Crystal record: GdIr2Ga3 (Cmcm)

The starting structure is that of CaNi2Ga3 (Cmcm), with Ca replaced by Gd, and Ni replaced by Ir.

VASP relaxed the atoms and the lattice in PBE+U, with PBE PAW potentials (Ga_d, Gd, Ir), a 520 eV cutoff, Gaussian smearing of 0.1 eV, U = 6 eV on Gd f and 5×4×2 k-points along the computed cell's own vectors. The spins are collinear and spin–orbit coupling is left out, so no moment has an orbital part. An atom's moment is the part within a sphere round it, so the atoms' moments needn't add up to the cell's. In a test, a search of spin orders like the one below ended with antiparallel spins for three in four known antiferromagnets, and with parallel ones for seven in eight ferromagnets.

Computing times, on virtual CPUs of a shared server
Method | k-points | Work | Runs | Total CPU time
PBE+U (VASP) | 5×4×2 | 1 cell of 24 atoms, relaxed | 8 | 15 h
A total includes any relaxation, mostly from another method's geometry, and further runs for band edges, spin states, other properties or references, whose cells and meshes can differ.

The PBE+U formation energy is against the pure elements, each relaxed by the same method, and has no fitted corrections. In a test on known compounds, such values lay typically 0.05 eV per atom from measured enthalpies, and over 0.18 in one case of ten. It doesn't show whether the crystal is stable against other compounds.

The crystal is orthorhombic (Cmcm). Its 24-atom cell in JSON:
{"lattice_angstrom": [[0.0, 0.0, 5.6984], [4.6879, -4.0255, 0.0], [9.3757, 8.051, 0.0]], "species": ["Ga", "Ga", "Ga", "Ga", "Ga", "Ga", "Ga", "Ga", "Ga", "Ga", "Ga", "Ga", "Gd", "Gd", "Gd", "Gd", "Ir", "Ir", "Ir", "Ir", "Ir", "Ir", "Ir", "Ir"], "fractional": [[0.25, 0.4414, 0.443], [0.25, 0.114, 0.2793], [0.75, 0.5586, 0.057], [0.25, 0.0147, 0.4926], [0.75, 0.9853, 0.0074], [0.75, 0.886, 0.2207], [0.25, 0.4414, 0.943], [0.25, 0.114, 0.7793], [0.75, 0.5586, 0.557], [0.25, 0.0147, 0.9926], [0.75, 0.9853, 0.5074], [0.75, 0.886, 0.7207], [0.75, 0.3605, 0.3198], [0.25, 0.6395, 0.1802], [0.75, 0.3605, 0.8198], [0.25, 0.6395, 0.6802], [0.5, 0.7758, 0.3879], [0.0, 0.7758, 0.3879], [0.0, 0.2242, 0.1121], [0.5, 0.2242, 0.1121], [0.5, 0.7758, 0.8879], [0.0, 0.7758, 0.8879], [0.0, 0.2242, 0.6121], [0.5, 0.2242, 0.6121]]}

Spin moments in μB, in the same order of atoms:
PBE+U: 0.00 0.00 0.00 0.00 0.00 0.00 0.00 0.00 0.00 0.00 0.00 0.00 6.92 6.92 −6.92 −6.92 −0.02 −0.02 −0.02 −0.02 0.02 0.02 0.02 0.02

Net spin moment of the 24-atom cell: PBE+U gives 0.00 μB
Formation energy: PBE+U gives −0.620 eV/atom
Volume: PBE+U gives 17.92 Å³ per atom

In PBE+U the state given has antiparallel spins that cancel, and no gap or one of under 0.1 eV. Its spins started with sizes of 7 μB on Gd. The cell was doubled to hold this order. The crystal was first relaxed from a start with parallel spins, and two other patterns of signs were then tried at that geometry. The lower lay 2 meV per atom of Gd below the first state, so it was relaxed in its turn and is the one given. The first had parallel spins, with a net moment of 28.77 μB for this cell. So small a difference leaves the true order open. The relaxation kept the symmetry of the atoms and their starting spins. Any distortions of under 0.02 Å were then averaged out.